Relaxed structures: Na2Li2CaBi2

In Na2Li2CaBi2, every Li atom was replaced by Cu or Hg. Each began in the structure of Na2Li2CaBi2, and the atoms and the lattice relaxed within its symmetry.

Na2Li2CaBi2 (R-3m), relaxed in PBEsol (our DFT code):
{"group": "R-3m", "cell": {"a": 4.936, "c": 25.935}, "sites": [["Bi", "6c", 0, 0, 0.2631], ["Ca", "3a", 0, 0, 0], ["Li", "6c", 0, 0, 0.3946], ["Na", "6c", 0, 0, 0.1342]]}

Na2Li2CaBi2 (R-3m), relaxed in optB88-vdW (VASP):
{"group": "R-3m", "cell": {"a": 4.939, "c": 26.205}, "sites": [["Bi", "6c", 0, 0, 0.2618], ["Ca", "3a", 0, 0, 0], ["Li", "6c", 0, 0, 0.3983], ["Na", "6c", 0, 0, 0.1346]]}

Na2Li2CaBi2 (R-3m), relaxed in SCAN+rVV10 (VASP):
{"group": "R-3m", "cell": {"a": 4.929, "c": 25.969}, "sites": [["Bi", "6c", 0, 0, 0.262], ["Ca", "3a", 0, 0, 0], ["Li", "6c", 0, 0, 0.3956], ["Na", "6c", 0, 0, 0.1342]]}

Na2Li2CaBi2 (R-3m), relaxed in r2SCAN+SOC (our DFT code):
{"group": "R-3m", "cell": {"a": 4.934, "c": 26.423}, "sites": [["Bi", "6c", 0, 0, 0.2613], ["Ca", "3a", 0, 0, 0], ["Li", "6c", 0, 0, 0.3996], ["Na", "6c", 0, 0, 0.1342]]}

Na2Li2CaBi2 (R-3m), relaxed in HISS (our DFT code):
{"group": "R-3m", "cell": {"a": 4.94, "c": 26.449}, "sites": [["Bi", "6c", 0, 0, 0.2613], ["Ca", "3a", 0, 0, 0], ["Li", "6c", 0, 0, 0.3982], ["Na", "6c", 0, 0, 0.1342]]}

Na2Li2CaBi2 (R-3m), relaxed in vdW-DF-C09 (SIESTA):
{"group": "R-3m", "cell": {"a": 4.954, "c": 25.875}, "sites": [["Bi", "6c", 0, 0, 0.2627], ["Ca", "3a", 0, 0, 0], ["Li", "6c", 0, 0, 0.395], ["Na", "6c", 0, 0, 0.1345]]}

Na2Cu2CaBi2 (R-3m), relaxed in PBEsol (our DFT code):
{"group": "R-3m", "cell": {"a": 4.618, "c": 27.585}, "sites": [["Bi", "6c", 0, 0, 0.2609], ["Ca", "3a", 0, 0, 0], ["Cu", "6c", 0, 0, 0.3994], ["Na", "6c", 0, 0, 0.1334]]}

Na2Cu2CaBi2 (R-3m), relaxed in SCAN+rVV10 (VASP):
{"group": "R-3m", "cell": {"a": 4.591, "c": 27.574}, "sites": [["Bi", "6c", 0, 0, 0.2591], ["Ca", "3a", 0, 0, 0], ["Cu", "6c", 0, 0, 0.4028], ["Na", "6c", 0, 0, 0.1345]]}

Na2Cu2CaBi2 (R-3m), relaxed in HISS (our DFT code):
{"group": "R-3m", "cell": {"a": 4.687, "c": 27.689}, "sites": [["Bi", "6c", 0, 0, 0.2592], ["Ca", "3a", 0, 0, 0], ["Cu", "6c", 0, 0, 0.4027], ["Na", "6c", 0, 0, 0.1335]]}

Na2Cu2CaBi2 (R-3m), relaxed in HSE06 (our DFT code):
{"group": "R-3m", "cell": {"a": 4.695, "c": 27.633}, "sites": [["Bi", "6c", 0, 0, 0.2594], ["Ca", "3a", 0, 0, 0], ["Cu", "6c", 0, 0, 0.4023], ["Na", "6c", 0, 0, 0.1337]]}

Na2Hg2CaBi2 (R-3m), relaxed in PBEsol (our DFT code):
{"group": "R-3m", "cell": {"a": 5.179, "c": 26.47}, "sites": [["Bi", "6c", 0, 0, 0.2576], ["Ca", "3a", 0, 0, 0], ["Hg", "6c", 0, 0, 0.3823], ["Na", "6c", 0, 0, 0.1316]]}

Na2Hg2CaBi2 (R-3m), relaxed in optB88-vdW (VASP):
{"group": "R-3m", "cell": {"a": 5.248, "c": 26.656}, "sites": [["Bi", "6c", 0, 0, 0.2551], ["Ca", "3a", 0, 0, 0], ["Hg", "6c", 0, 0, 0.3822], ["Na", "6c", 0, 0, 0.1315]]}

Na2Hg2CaBi2 (R-3m), relaxed in SCAN+rVV10 (VASP):
{"group": "R-3m", "cell": {"a": 5.152, "c": 26.327}, "sites": [["Bi", "6c", 0, 0, 0.2563], ["Ca", "3a", 0, 0, 0], ["Hg", "6c", 0, 0, 0.3845], ["Na", "6c", 0, 0, 0.1315]]}

Na2Hg2CaBi2 (R-3m), relaxed in r2SCAN+SOC (our DFT code):
{"group": "R-3m", "cell": {"a": 5.167, "c": 27.236}, "sites": [["Bi", "6c", 0, 0, 0.2534], ["Ca", "3a", 0, 0, 0], ["Hg", "6c", 0, 0, 0.3815], ["Na", "6c", 0, 0, 0.131]]}

Na2Hg2CaBi2 (R-3m), relaxed in HISS (our DFT code):
{"group": "R-3m", "cell": {"a": 5.261, "c": 26.514}, "sites": [["Bi", "6c", 0, 0, 0.2582], ["Ca", "3a", 0, 0, 0], ["Hg", "6c", 0, 0, 0.3849], ["Na", "6c", 0, 0, 0.1322]]}

Na2Hg2CaBi2 (R-3m), relaxed in HSE06 (our DFT code):
{"group": "R-3m", "cell": {"a": 5.267, "c": 26.496}, "sites": [["Bi", "6c", 0, 0, 0.2578], ["Ca", "3a", 0, 0, 0], ["Hg", "6c", 0, 0, 0.3848], ["Na", "6c", 0, 0, 0.132]]}

Na2Hg2CaBi2 (R-3m), relaxed in vdW-DF-C09 (SIESTA):
{"group": "R-3m", "cell": {"a": 5.155, "c": 26.329}, "sites": [["Bi", "6c", 0, 0, 0.2565], ["Ca", "3a", 0, 0, 0], ["Hg", "6c", 0, 0, 0.3805], ["Na", "6c", 0, 0, 0.1309]]}
